Relaxed structures: ZrSi

Films of ZrSi with (010) faces were cut to different thicknesses. Each has the bulk's composition, and bare surfaces. The in-plane lattice was held at the bulk's, and all atoms relaxed.

The (010) surface of ZrSi (Pnma), 9.4 Å film, relaxed in PBEsol (VASP):
20
Lattice="5.2796 0 0 0 6.9488 0 0 0 20.5474" pbc="T T F"
Si 0.564 3.207 6.449
Si 2.076 6.682 6.449
Zr 3.244 2.251 6.644
Zr 4.675 5.726 6.644
Si 3.363 0.284 8.398
Zr 0.639 1.22 8.355
Si 4.556 3.758 8.398
Zr 2.001 4.695 8.355
Zr 3.306 2.235 10.274
Si 0.731 3.168 10.274
Zr 4.613 5.709 10.274
Si 1.909 6.642 10.274
Si 3.363 0.284 12.149
Si 4.556 3.758 12.149
Zr 0.639 1.22 12.192
Zr 2.001 4.695 12.192
Zr 3.244 2.251 13.903
Zr 4.675 5.726 13.903
Si 0.564 3.207 14.099
Si 2.076 6.682 14.099
